Relaxed structures: HfZr2Ti2N5

The amount of S in HfZr2Ti2N5 was varied, by putting it in place of one N atom (next to 3 Hf and 3 Ti) in cells of 30 and 10 atoms. In each cell the atoms and the lattice relaxed.

HfZr2Ti2N5 (R3m), relaxed in r2SCAN+rVV10 (VASP):
{"group": "R3m", "cell": {"a": 3.137, "c": 38.424}, "sites": [["Hf", "3a", 0, 0, 0.2036], ["N", "3a", 0, 0, 0.098], ["N", "3a", 0, 0, 0.2996], ["N", "3a", 0, 0, 0.504], ["N", "3a", 0, 0, 0.6947], ["N", "3a", 0, 0, 0.9036], ["Ti", "3a", 0, 0, 0.6029], ["Ti", "3a", 0, 0, 0.9966], ["Zr", "3a", 0, 0, 0.3967], ["Zr", "3a", 0, 0, 0.8003]]}

S substituting for N (next to 3 Hf and 3 Ti) in HfZr2Ti2N5 (R3m), 6.67% S, relaxed in PBEsol (VASP):
30
Lattice="4.7393 -2.7363 -0.0029 4.7385 2.7348 -0.0015 -1.5857 0.9155 12.8532" pbc="T T T"
N 1.578 0.914 1.106
N 4.733 0.914 1.102
N 7.895 0.91 1.103
Zr 4.745 -0.906 2.433
Zr 3.146 1.831 2.44
Zr 6.315 1.815 2.433
N 3.159 0.002 3.76
N 6.312 0.003 3.771
N 4.737 2.734 3.76
Zr 1.578 0.913 5.1
Zr 4.732 0.915 5.129
Zr 7.896 0.911 5.098
N 4.736 -0.877 6.487
N 3.185 1.808 6.487
N 6.286 1.807 6.487
Hf 3.059 -0.053 7.725
Hf 6.416 -0.057 7.733
Hf -0.005 0.113 7.727
N 3.161 -1.824 9.131
N 1.58 0.91 9.132
S 4.734 0.914 9.266
Ti 4.741 -1.167 10.465
Ti 1.801 -0.786 10.466
Ti 2.933 1.954 10.476
N 3.199 0.027 11.609
N 6.267 0.029 11.605
N 4.735 2.686 11.609
Ti 4.744 0.908 12.671
Ti 1.569 0.922 12.849
Ti 7.883 0.915 12.846

S substituting for N (next to 3 Hf and 3 Ti) in HfZr2Ti2N5 (R3m), 20% S, relaxed in PBEsol (VASP):
10
Lattice="-3.1811 0 0 1.5906 -2.755 0 1.5906 0.9183 13.4863" pbc="T T T"
Ti 0 0 0.055
N 0 -1.837 1.256
Zr -1.591 -0.918 2.543
N 0 0 3.87
Zr 0 -1.837 5.231
N -1.591 -0.918 6.572
Hf 0 0 7.778
S 0 -1.837 9.607
Ti 1.591 -0.918 11.409
N 0 0 12.368

S substituting for N (next to 3 Hf and 3 Ti) in HfZr2Ti2N5 (R3m), 20% S, relaxed in r2SCAN+rVV10 (VASP):
10
Lattice="-3.213 0 0 1.6065 -2.7825 0 1.6065 0.9275 13.4842" pbc="T T T"
Ti 0 0 0.045
N 0 -1.855 1.274
Zr -1.606 -0.928 2.539
N 0 0 3.867
Zr 0 -1.855 5.24
N -1.606 -0.928 6.589
Hf 0 0 7.768
S 0 -1.855 9.585
Ti 1.606 -0.928 11.414
N 0 0 12.359
